Relaxed structures: Re2C

In Re2C, one Re atom in 16 was replaced by Mn, Fe or Ag. All runs used one cell of 24 atoms, in which the atoms and the lattice relaxed.

Re2C (P63/mmc), relaxed in PBEsol (VASP):
{"group": "P6_3/mmc", "cell": {"a": 2.839, "c": 9.832}, "sites": [["C", "2d", "1/3", "2/3", 0.75], ["Re", "4f", "1/3", "2/3", 0.1081]]}

Mn substituting for Re in Re2C (P63/mmc), 1 in 16, relaxed in PBEsol (VASP):
{"group": "P3m1", "cell": {"a": 5.653, "c": 9.792}, "sites": [["C", "1a", 0, 0, 0.25], ["C", "1c", "2/3", "1/3", 0.7492], ["C", "3d", 0.0014, 0.5007, 0.2515], ["C", "3d", 0.1638, 0.3276, 0.7466], ["Mn", "1a", 0, 0, 0.6132], ["Re", "1a", 0, 0, 0.8888], ["Re", "1c", "2/3", "1/3", 0.1081], ["Re", "1c", "2/3", "1/3", 0.393], ["Re", "3d", 0.0005, 0.5003, 0.6079], ["Re", "3d", 0.0006, 0.5003, 0.891], ["Re", "3d", 0.165, 0.3299, 0.394], ["Re", "3d", 0.1668, 0.3337, 0.1082]]}

Mn substituting for Re in Re2C (P63/mmc), 1 in 16, relaxed in r2SCAN (VASP):
{"group": "P3m1", "cell": {"a": 5.677, "c": 9.814}, "sites": [["C", "1a", 0, 0, 0.2497], ["C", "1c", "2/3", "1/3", 0.7492], ["C", "3d", 0.0014, 0.5007, 0.2515], ["C", "3d", 0.1639, 0.3278, 0.7467], ["Mn", "1a", 0, 0, 0.6133], ["Re", "1a", 0, 0, 0.8888], ["Re", "1c", "2/3", "1/3", 0.108], ["Re", "1c", "2/3", "1/3", 0.393], ["Re", "3d", 0.0005, 0.5003, 0.6078], ["Re", "3d", 0.0006, 0.5003, 0.8912], ["Re", "3d", 0.1648, 0.3297, 0.3941], ["Re", "3d", 0.1669, 0.3338, 0.1081]]}

Fe substituting for Re in Re2C (P63/mmc), 1 in 16, relaxed in PBEsol (VASP):
{"group": "P3m1", "cell": {"a": 5.656, "c": 9.778}, "sites": [["C", "1a", 0, 0, 0.2492], ["C", "1c", "2/3", "1/3", 0.7484], ["C", "3d", 0.0017, 0.5009, 0.2516], ["C", "3d", 0.1649, 0.3298, 0.7475], ["Fe", "1a", 0, 0, 0.6138], ["Re", "1a", 0, 0, 0.8878], ["Re", "1c", "2/3", "1/3", 0.1085], ["Re", "1c", "2/3", "1/3", 0.3935], ["Re", "3d", 0.0005, 0.5002, 0.8909], ["Re", "3d", 0.001, 0.5005, 0.6077], ["Re", "3d", 0.165, 0.33, 0.3939], ["Re", "3d", 0.1671, 0.3342, 0.108]]}

Fe substituting for Re in Re2C (P63/mmc), 1 in 16, relaxed in r2SCAN (VASP):
{"group": "P3m1", "cell": {"a": 5.681, "c": 9.799}, "sites": [["C", "1a", 0, 0, 0.2489], ["C", "1c", "2/3", "1/3", 0.7482], ["C", "3d", 0.0017, 0.5009, 0.2517], ["C", "3d", 0.165, 0.3299, 0.7475], ["Fe", "1a", 0, 0, 0.6143], ["Re", "1a", 0, 0, 0.8878], ["Re", "1c", "2/3", "1/3", 0.1084], ["Re", "1c", "2/3", "1/3", 0.3936], ["Re", "3d", 0.0004, 0.5002, 0.8911], ["Re", "3d", 0.0011, 0.5006, 0.6075], ["Re", "3d", 0.1649, 0.3299, 0.3939], ["Re", "3d", 0.1672, 0.3343, 0.1079]]}

Ag substituting for Re in Re2C (P63/mmc), 1 in 16, relaxed in PBEsol (VASP):
{"group": "P3m1", "cell": {"a": 5.69, "c": 9.88}, "sites": [["Ag", "1a", 0, 0, 0.6033], ["C", "1a", 0, 0, 0.2442], ["C", "1c", "2/3", "1/3", 0.7445], ["C", "3d", 0.002, 0.501, 0.2506], ["C", "3d", 0.173, 0.346, 0.7584], ["Re", "1a", 0, 0, 0.8886], ["Re", "1c", "2/3", "1/3", 0.1116], ["Re", "1c", "2/3", "1/3", 0.3963], ["Re", "3d", 0.0044, 0.5022, 0.6084], ["Re", "3d", 0.1652, 0.3303, 0.3873], ["Re", "3d", 0.1678, 0.3356, 0.1067], ["Re", "3d", 0.5009, 0.0017, 0.8924]]}

Ag substituting for Re in Re2C (P63/mmc), 1 in 16, relaxed in r2SCAN (VASP):
{"group": "P3m1", "cell": {"a": 5.717, "c": 9.908}, "sites": [["Ag", "1a", 0, 0, 0.6031], ["C", "1a", 0, 0, 0.2433], ["C", "1c", "2/3", "1/3", 0.7436], ["C", "3d", 0.0021, 0.501, 0.2508], ["C", "3d", 0.1731, 0.3463, 0.7594], ["Re", "1a", 0, 0, 0.8888], ["Re", "1c", "2/3", "1/3", 0.1117], ["Re", "1c", "2/3", "1/3", 0.3967], ["Re", "3d", 0.0048, 0.5024, 0.6082], ["Re", "3d", 0.1649, 0.3298, 0.387], ["Re", "3d", 0.168, 0.336, 0.1064], ["Re", "3d", 0.501, 0.002, 0.8925]]}
